Computed properties of Li3AsSSe3 (Amm2)

This crystal was built from Cu3AsSSe3 (Cm) by replacing Cu by Li, then rearranging the Li and As atoms into a pattern of space group Cm.

How was it computed?
Structure relaxed by r2SCAN in the program VASP. Relaxed separately: PBEsol (VASP) and the machine-learned potential MACE-MPA-0.

Computing times, on virtual CPUs of a shared Intel Xeon server
Method | k-points | One run
r2SCAN (VASP) | 5×5×4 | not given
r2SCAN (GPAW) | 5×5×4 | 7.2 min on 2 CPUs
PBEsol (VASP) | 5×5×4 | not given
SCAN (GPAW) | 5×5×4 | 6.2 min on 2 CPUs
mBEEF (VASP) | 5×5×4 | not given
MACE-MPA-0 | n/a | under 1 s on 1 CPU
One run is the wall time to compute the 16-atom cell from scratch, at fixed geometry with those k-points, plus any analysis of its bands, orbitals and charges, which differs between methods.

A machine-learned potential finds that this structure, once disturbed, distorts and gains at least 84 meV per atom. The formation energy's elemental references include the S8 molecule.

Where are the atoms?
{"space_group": "Amm2 (No. 38)", "abc_angstrom": [8.206, 7.973, 11.391], "angles": [90, 90, 90], "sites": [["S", "2b", 0.5, 0, 0.4114], ["S", "2a", 0, 0, 0.8506], ["Li", "4c", 0.2268, 0, 0.9915], ["Li", "4c", 0.2534, 0, 0.5006], ["Li", "4e", 0.5, 0.2324, 0.2769], ["As", "4d", 0, 0.2523, 0.2392], ["Se", "2a", 0, 0, 0.3659], ["Se", "2b", 0.5, 0, 0.9169], ["Se", "8f", 0.2371, 0.2458, 0.1308]]}

What is known of its stability?
At 0 K, MACE-MPA-0 finds it unstable, with imaginary vibration at the zone centre (down to 44i cm⁻¹). In r2SCAN another ordering, of space group Cm, lies 169 meV/atom lower.

What does the calculation predict?
Method | Formation energy (eV/atom) | Volume per atom (Å³)
r2SCAN | −0.712 | 23.29
PBEsol | −0.573 | 22.77
MACE-MPA-0 | −0.614 | 24.10

It has no band gap in r2SCAN.